Relaxed structures: Li2PbSnS2Se2

In Li2PbSnS2Se2, one S atom in 8 was replaced by N, Sb or Te. All runs used one cell of 32 atoms, in which the atoms and the lattice relaxed.

Li2PbSnS2Se2 (C2), relaxed in PBEsol:
{"group": "C2", "cell": {"a": 10.452, "b": 6.792, "c": 6.761, "beta": 129.26}, "sites": [["Li", "4c", 0.2484, 0.4997, 0.7304], ["Pb", "2a", 0, 0.4672, 0], ["S", "4c", 0.1658, 0.2207, 0.4483], ["Se", "4c", 0.1769, 0.7951, 0.8869], ["Sn", "2b", 0, 0.0165, 0.5]]}

Li2PbSnS2Se2 (C2), relaxed in r2SCAN+rVV10:
{"group": "C2", "cell": {"a": 10.517, "b": 6.821, "c": 6.78, "beta": 128.89}, "sites": [["Li", "4c", 0.2481, 0.5002, 0.7307], ["Pb", "2a", 0, 0.4645, 0], ["S", "4c", 0.1629, 0.2201, 0.4468], ["Se", "4c", 0.1738, 0.7971, 0.8832], ["Sn", "2b", 0, 0.0157, 0.5]]}

N substituting for S in Li2PbSnS2Se2 (C2), 1 in 8, relaxed in r2SCAN:
32
Lattice="-4.1645 6.7214 5.2384 -4.1972 -6.7167 5.2058 10.7356 0.0252 0.2432" pbc="T T T"
Pb 5.239 -0.519 0.56
Li 1.551 0.038 1.43
N 5.123 -1.864 2.346
S -0.174 1.545 2.259
Sn 3.497 -3.045 2.62
Sn -2.052 0.086 2.652
S 1.448 -1.795 3.006
S 6.659 1.388 3.083
Li 5.052 -0.372 3.754
Li -0.238 -3.345 3.873
Li -0.396 3.382 3.85
Se -1.879 5.355 4.623
Se 3.61 -4.586 4.68
Se -1.753 -1.35 4.699
Se 3.554 2.015 4.806
Pb 6.303 -3.556 5.403
Pb 1.174 -0.174 5.393
Pb 6.288 3.139 5.378
Se -0.997 -4.787 5.939
Se -1.003 2.026 5.945
Se 4.236 -1.353 6.047
Se 4.203 5.359 6.107
Li 2.718 -3.381 6.78
Li -2.521 0.082 6.79
Li 2.472 3.592 6.995
S -4.322 1.574 7.467
S 1.037 -1.87 7.701
Sn -6.226 0.149 7.81
Sn -0.916 -3.262 7.954
S -2.818 -1.842 8.303
S 2.514 1.495 8.299
Li 0.767 0.033 9.207

N substituting for S in Li2PbSnS2Se2 (C2), 1 in 8, relaxed in PBEsol:
32
Lattice="-4.1425 6.664 5.1974 -4.197 -6.7122 5.2154 10.4586 0.0427 0.0435" pbc="T T T"
Pb 5.093 -0.472 0.44
Li 1.475 0.026 1.382
N 4.973 -1.843 2.229
S -0.159 1.513 2.286
Sn 3.354 -3.021 2.526
Sn -2.057 0.068 2.628
S 1.281 -1.792 2.907
S 6.387 1.41 2.873
Li 4.876 -0.366 3.612
Li -0.46 3.356 3.773
Li -0.309 -3.339 3.854
Se 3.413 -4.603 4.558
Se -1.92 5.298 4.567
Se -1.839 -1.396 4.678
Se 3.396 1.955 4.682
Pb 6.16 -3.542 5.243
Pb 6.198 3.128 5.196
Pb 1.067 -0.159 5.253
Se -1.185 -4.781 5.815
Se 3.989 -1.389 5.821
Se -1.191 2.005 5.794
Se 4.005 5.284 5.844
Li 2.52 -3.389 6.617
Li -2.554 0.03 6.748
Li 2.307 3.571 6.81
S -4.283 1.522 7.475
S 0.9 -1.887 7.565
Sn -6.211 0.128 7.769
Sn -1.05 -3.281 7.856
S 2.245 1.488 8.076
S -2.964 -1.866 8.187
Li 0.594 -0.008 9.038

N substituting for S in Li2PbSnS2Se2 (C2), 1 in 8, relaxed in r2SCAN+rVV10:
32
Lattice="-4.1488 6.695 5.2221 -4.1747 -6.711 5.2215 10.5352 0.0199 0.122" pbc="T T T"
Pb 5.143 -0.504 0.5
Li 1.498 0.033 1.396
N 5.022 -1.864 2.287
S -0.169 1.527 2.284
Sn 3.398 -3.042 2.567
Sn -2.049 0.072 2.648
S 1.351 -1.79 2.945
S 6.48 1.39 2.953
Li 4.924 -0.369 3.68
Li -0.449 3.375 3.807
Li -0.279 -3.337 3.875
Se 3.454 -4.613 4.601
Se -1.924 5.327 4.59
Se -1.827 -1.382 4.688
Se 3.429 1.975 4.726
Pb 6.192 -3.564 5.311
Pb 1.118 -0.16 5.32
Pb 6.219 3.119 5.281
Se -1.08 -4.786 5.882
Se 4.097 -1.378 5.928
Se -1.105 2.021 5.862
Se 4.078 5.31 5.969
Li 2.595 -3.39 6.682
Li -2.53 0.057 6.773
Li 2.369 3.572 6.89
S -4.287 1.549 7.497
S 0.954 -1.886 7.639
Sn -6.197 0.141 7.803
Sn -0.992 -3.278 7.907
S -2.888 -1.851 8.246
S 2.346 1.483 8.17
Li 0.646 0.007 9.12

Sb substituting for S in Li2PbSnS2Se2 (C2), 1 in 8, spin-polarized, relaxed in r2SCAN:
32
Lattice="-4.1454 6.6939 5.176 -4.4139 -6.9755 5.327 10.9298 0.213 0.1962" pbc="T T T"
Li 1.685 0.062 1.547
S -0.19 1.445 2.248
Sn -2.12 0.072 2.604
Sb 5.532 -1.753 2.751
Sn 3.266 -3.341 2.866
S 1.222 -2.004 2.92
S 6.906 1.727 3.235
Li -0.463 -3.561 3.811
Li -0.097 3.263 3.882
Se -1.888 -1.439 4.642
Se 3.168 2 4.572
Se -1.668 5.361 4.581
Li 5.265 0.622 4.743
Se 3.131 -4.974 4.795
Pb -4.161 -3.616 5.247
Pb -3.748 3.336 5.227
Pb 1.252 6.586 5.199
Pb 0.992 -0.376 5.259
Se -1.294 -4.892 5.886
Se -1.242 1.941 5.931
Se 4.118 -1.454 5.986
Se 4.323 5.411 6.012
Li -2.789 -0.036 6.704
Li 2.656 -3.501 6.838
Li 3.693 3.001 6.837
S -4.83 1.345 7.234
S 0.887 -2.002 7.681
Sn -1.056 -3.414 7.94
Sn 4.351 -0.015 8.048
S -3.03 -2.034 8.106
S 2.459 1.427 8.387
Li 0.678 -0.09 9.272

Sb substituting for S in Li2PbSnS2Se2 (C2), 1 in 8, spin-polarized, relaxed in PBEsol:
32
Lattice="-4.0647 6.5859 5.0671 -4.4017 -7 5.3332 10.6607 0.2688 0.0705" pbc="T T T"
Li 1.688 0.051 1.538
S -0.205 1.41 2.168
Sb 5.406 -1.71 2.748
Sn 8.541 0.301 2.667
Sn 3.161 -3.326 2.787
S 1.099 -1.999 2.804
S 6.598 1.706 3.036
Li -0.445 -3.607 3.778
Li 0.095 3.128 3.866
Se 2.919 2.02 4.45
Se -1.616 5.233 4.472
Se -1.898 -1.512 4.618
Se 2.903 -5 4.683
Li 5.072 0.699 4.69
Pb -3.758 3.333 5.119
Pb 1.219 6.477 5.085
Pb 0.928 -0.393 5.177
Pb -4.138 -3.656 5.282
Se 3.938 -1.484 5.697
Se -1.269 1.855 5.739
Se -1.345 -4.955 5.784
Se 4.112 5.299 5.771
Li -2.777 -0.057 6.632
Li 2.562 -3.543 6.707
Li 3.581 2.932 6.718
S -4.832 1.266 7.07
S 0.859 -2.037 7.586
Sn -1.102 -3.44 7.817
Sn 4.117 -0.083 7.829
S -3.099 -2.075 7.948
S 2.23 1.388 8.132
Li 0.575 -0.143 9.125

Sb substituting for S in Li2PbSnS2Se2 (C2), 1 in 8, spin-polarized, relaxed in r2SCAN+rVV10:
32
Lattice="-4.1108 6.6475 5.1524 -4.4219 -6.9853 5.342 10.7557 0.2482 0.0817" pbc="T T T"
Li 1.671 0.069 1.536
S -0.21 1.438 2.229
Sn -2.12 0.05 2.609
Sb 5.414 -1.725 2.681
Sn 3.174 -3.327 2.794
S 1.133 -1.994 2.852
S 6.704 1.707 3.087
Li -0.473 -3.571 3.808
Li -0.052 3.219 3.883
Se 3.037 2.006 4.502
Se -1.915 -1.474 4.635
Se -1.674 5.311 4.551
Se 3.017 -4.951 4.725
Li 5.141 0.629 4.685
Pb 1.227 6.561 5.13
Pb 0.948 -0.367 5.226
Pb -3.791 3.344 5.167
Pb -4.19 -3.627 5.263
Se -1.339 -4.915 5.844
Se 3.976 -1.463 5.866
Se -1.28 1.899 5.851
Se 4.202 5.379 5.874
Li -2.792 -0.051 6.677
Li 2.559 -3.507 6.764
Li 3.596 2.99 6.759
S -4.827 1.31 7.203
S 0.826 -2.017 7.652
Sn -1.118 -3.427 7.887
Sn 4.195 -0.022 7.928
S -3.098 -2.055 8.035
S 2.295 1.409 8.231
Li 0.585 -0.102 9.198

Te substituting for S in Li2PbSnS2Se2 (C2), 1 in 8, relaxed in r2SCAN:
32
Lattice="-4.2707 6.8103 5.27 -4.2761 -6.82 5.2781 11.0012 0.0054 0.2714" pbc="T T T"
Li 1.609 -0.044 1.527
Te 5.432 -1.778 2.406
S -0.098 1.464 2.449
Sn -2.089 0.112 2.613
Sn 3.294 -3.389 2.86
S 1.304 -2.012 3.023
S 7.043 1.61 3.312
Li -0.498 -3.424 3.852
Li -0.296 3.354 4.002
Li 5.208 0.248 4.244
Se -1.867 -1.37 4.662
Se 3.444 1.972 4.749
Se -1.879 5.401 4.664
Se 3.406 -4.934 4.847
Pb 1.151 -0.305 5.291
Pb -4.001 -3.613 5.41
Pb -3.917 3.238 5.388
Se -1.266 -4.736 5.99
Se -1.257 1.985 6.048
Se 4.229 -1.354 6.104
Se 4.6 5.39 6.164
Li -2.731 -0.044 6.691
Li 2.818 -3.415 6.916
Li 3.147 3.33 6.867
S 1.005 -1.904 7.719
S -4.512 1.372 7.692
Sn -0.93 -3.285 8.069
S -2.941 -1.956 8.192
Sn 4.469 0.05 8.171
S 2.639 1.555 8.577
Li 0.824 0.009 9.349
Pb -3.346 -0.016 10.27

Te substituting for S in Li2PbSnS2Se2 (C2), 1 in 8, relaxed in PBEsol:
32
Lattice="-4.2401 6.8022 5.2942 -4.298 -6.8423 5.2989 10.5798 0.0478 -0.0598" pbc="T T T"
Li 1.562 -0.032 1.463
Te 5.209 -1.793 2.317
S -0.123 1.467 2.414
Sn 8.46 0.178 2.566
Sn 3.045 -3.37 2.697
S 1.063 -1.992 2.874
S 6.58 1.655 2.97
Li -0.596 -3.458 3.833
Li 4.917 0.26 4.048
Li -0.376 3.349 3.952
Se -1.957 -1.411 4.642
Se 3.267 2.024 4.609
Se 3.266 -4.867 4.717
Se -1.884 5.37 4.692
Pb 0.963 -0.256 5.17
Pb -4.205 -3.639 5.347
Pb -4.078 3.266 5.353
Se 3.898 -1.351 5.816
Se 4.06 5.475 5.826
Se -1.382 -4.812 5.871
Se -1.409 1.955 5.932
Li -2.85 -0.056 6.63
Li 2.515 -3.368 6.699
Li 2.87 3.332 6.688
S 0.799 -1.879 7.581
S -4.51 1.393 7.687
Sn -1.122 -3.301 7.899
Sn 4.09 0.063 7.9
S -3.135 -1.972 8.08
S 2.218 1.54 8.216
Li 0.528 0.023 9.096
Pb -3.311 -0.103 10.248

Te substituting for S in Li2PbSnS2Se2 (C2), 1 in 8, relaxed in r2SCAN+rVV10:
32
Lattice="-4.246 6.8117 5.2975 -4.2947 -6.8465 5.303 10.7168 0.0404 0.0487" pbc="T T T"
Li 1.58 -0.03 1.488
Te 5.264 -1.783 2.345
S -0.126 1.47 2.43
Sn -2.109 0.117 2.622
Sn 3.127 -3.383 2.754
S 1.152 -2.003 2.934
S 6.736 1.638 3.078
Li -0.575 -3.444 3.845
Li -0.349 3.36 3.98
Li 5.005 0.254 4.122
Se -1.943 -1.395 4.65
Se 3.317 2.012 4.661
Se -1.894 5.394 4.685
Se 3.305 -4.884 4.762
Pb 1.03 -0.279 5.229
Pb -4.142 -3.641 5.378
Pb -4.02 3.262 5.361
Se -1.332 -4.787 5.931
Se 4.022 -1.361 5.94
Se -1.347 1.967 5.992
Se 4.265 5.456 5.956
Li -2.809 -0.051 6.662
Li 2.95 3.344 6.75
Li 2.614 -3.389 6.781
S 0.862 -1.897 7.653
S -4.521 1.385 7.705
Sn -1.058 -3.306 7.978
Sn 4.213 0.061 8.003
S -3.059 -1.971 8.137
S 2.356 1.539 8.345
Li 0.62 0.017 9.203
Pb -3.326 -0.061 10.28
